Relaxed structures: NiO8ICl

Sheets with different numbers of (0001) layers were taken from layered NiO8ICl, stacked as in the bulk. Indices refer to the conventional cell of the ordered crystal (R3). Each sheet stands free in vacuum, and its atoms and in-plane lattice relaxed.

A sheet of NiO8ICl (R3), 1 layer, spin-polarized, relaxed in r2SCAN+rVV10:
11
Lattice="4.8938 0 0 -2.4469 4.2382 0 0 0 19.8447" pbc="T T F"
O 0 2.825 6.557
I 0 2.825 8.306
O 0.775 1.355 8.97
O -1.661 2.889 8.97
O 0.886 4.232 8.97
Ni 0 0 10.217
O 1.696 0.257 11.385
O 3.823 1.34 11.385
O 1.822 2.641 11.385
Cl 2.447 1.413 11.895
O 2.447 1.413 13.302

A sheet of NiO8ICl (R3), 1 layer, spin-polarized, relaxed in rVV10:
11
Lattice="4.9501 0 0 -2.4751 4.287 0 0 0 19.8447" pbc="T T F"
O 0 2.858 6.481
I 0 2.858 8.268
O 3.379 0.02 8.959
O 0.803 1.351 8.959
O 3.244 2.917 8.959
Ni 0 0 10.197
O 1.713 0.241 11.411
O 3.885 1.363 11.411
O 1.827 2.683 11.411
Cl 2.475 1.429 11.927
O 2.475 1.429 13.359

A sheet of NiO8ICl (R3), 2 layers, spin-polarized, relaxed in r2SCAN+rVV10:
22
Lattice="4.91 0 0 -2.455 4.2522 0 0 0 27.117" pbc="T T F"
O 0 2.835 6.611
I 0 2.835 8.36
O 0.77 1.359 9.02
O -1.663 2.906 9.02
O 0.893 4.239 9.02
Ni 0 0 10.269
O 1.715 0.257 11.415
O 3.83 1.356 11.415
O 1.82 2.639 11.415
Cl 2.455 1.417 11.922
O 2.455 1.417 13.333
O 0 0 13.797
I 0 0 15.545
O 3.248 0.066 16.205
O 0.888 1.407 16.205
O 3.229 2.78 16.205
Ni 2.455 1.417 17.446
O -0.756 1.682 18.611
O 1.376 2.756 18.611
O -0.62 4.066 18.611
Cl 0 2.835 19.12
O 0 2.835 20.527

A sheet of NiO8ICl (R3), 2 layers, spin-polarized, relaxed in rVV10:
22
Lattice="4.9646 0 0 -2.4823 4.2995 0 0 0 27.117" pbc="T T F"
O 0 2.866 6.474
I 0 2.866 8.261
O 3.393 0.014 8.947
O 0.798 1.354 8.947
O 3.256 2.931 8.947
Ni 0 0 10.187
O 1.733 0.239 11.379
O 3.891 1.381 11.379
O 1.823 2.679 11.379
Cl 2.482 1.433 11.893
O 2.482 1.433 13.328
O 0 0 13.783
I 0 0 15.569
O 3.256 0.06 16.255
O 0.906 1.449 16.255
O 3.285 2.79 16.255
Ni 2.482 1.433 17.487
O -0.765 1.68 18.698
O 1.41 2.797 18.698
O -0.645 4.122 18.698
Cl 0 2.866 19.213
O 0 2.866 20.645
